Relaxed structures: Li6CdIn5

Biaxial strain was applied to Li6CdIn5 in the (0001) plane. Positive strain is tensile. Indices refer to the conventional cell of the ordered crystal (P3m1). On the cubic axes of the simpler crystal in which Cd and In aren't told apart, (0001) is of the type {111}. The atoms and the rest of the lattice relaxed, so that the only stress is the imposed one.

Li6CdIn5 (P3m1), -0.8% biaxial strain in the (0001) plane, relaxed in PBEsol (GPAW):
{"group": "P3m1", "cell": {"a": 4.697, "c": 11.704}, "sites": [["Cd", "1a", 0, 0, 0.3349], ["In", "1a", 0, 0, 0.0889], ["In", "1b", "1/3", "2/3", 0.0001], ["In", "1b", "1/3", "2/3", 0.7504], ["In", "1c", "2/3", "1/3", 0.4131], ["In", "1c", "2/3", "1/3", 0.6629], ["Li", "1a", 0, 0, 0.5751], ["Li", "1a", 0, 0, 0.8353], ["Li", "1b", "1/3", "2/3", 0.2564], ["Li", "1b", "1/3", "2/3", 0.4966], ["Li", "1c", "2/3", "1/3", 0.1707], ["Li", "1c", "2/3", "1/3", 0.9155]]}

Li6CdIn5 (P3m1), -1.6% biaxial strain in the (0001) plane, relaxed in PBEsol (GPAW):
{"group": "P3m1", "cell": {"a": 4.659, "c": 11.722}, "sites": [["Cd", "1a", 0, 0, 0.3345], ["In", "1a", 0, 0, 0.089], ["In", "1b", "1/3", "2/3", 0.7506], ["In", "1b", "1/3", "2/3", 0.9999], ["In", "1c", "2/3", "1/3", 0.4135], ["In", "1c", "2/3", "1/3", 0.6628], ["Li", "1a", 0, 0, 0.5746], ["Li", "1a", 0, 0, 0.8355], ["Li", "1b", "1/3", "2/3", 0.2563], ["Li", "1b", "1/3", "2/3", 0.4969], ["Li", "1c", "2/3", "1/3", 0.1712], ["Li", "1c", "2/3", "1/3", 0.9153]]}

Li6CdIn5 (P3m1), -2.4% biaxial strain in the (0001) plane, relaxed in PBEsol (GPAW):
{"group": "P3m1", "cell": {"a": 4.622, "c": 11.742}, "sites": [["Cd", "1a", 0, 0, 0.334], ["In", "1a", 0, 0, 0.0891], ["In", "1b", "1/3", "2/3", 0.7508], ["In", "1b", "1/3", "2/3", 0.9997], ["In", "1c", "2/3", "1/3", 0.4139], ["In", "1c", "2/3", "1/3", 0.6626], ["Li", "1a", 0, 0, 0.574], ["Li", "1a", 0, 0, 0.8358], ["Li", "1b", "1/3", "2/3", 0.2562], ["Li", "1b", "1/3", "2/3", 0.4971], ["Li", "1c", "2/3", "1/3", 0.1717], ["Li", "1c", "2/3", "1/3", 0.9151]]}

Li6CdIn5 (P3m1), -2.4% biaxial strain in the (0001) plane, other dimensions held, relaxed in PBEsol (GPAW):
{"group": "P3m1", "cell": {"a": 4.622, "c": 11.686}, "sites": [["Cd", "1a", 0, 0, 0.3342], ["In", "1a", 0, 0, 0.0891], ["In", "1b", "1/3", "2/3", 0.7508], ["In", "1b", "1/3", "2/3", 0.9998], ["In", "1c", "2/3", "1/3", 0.4137], ["In", "1c", "2/3", "1/3", 0.6626], ["Li", "1a", 0, 0, 0.5744], ["Li", "1a", 0, 0, 0.8358], ["Li", "1b", "1/3", "2/3", 0.256], ["Li", "1b", "1/3", "2/3", 0.4971], ["Li", "1c", "2/3", "1/3", 0.1714], ["Li", "1c", "2/3", "1/3", 0.9151]]}
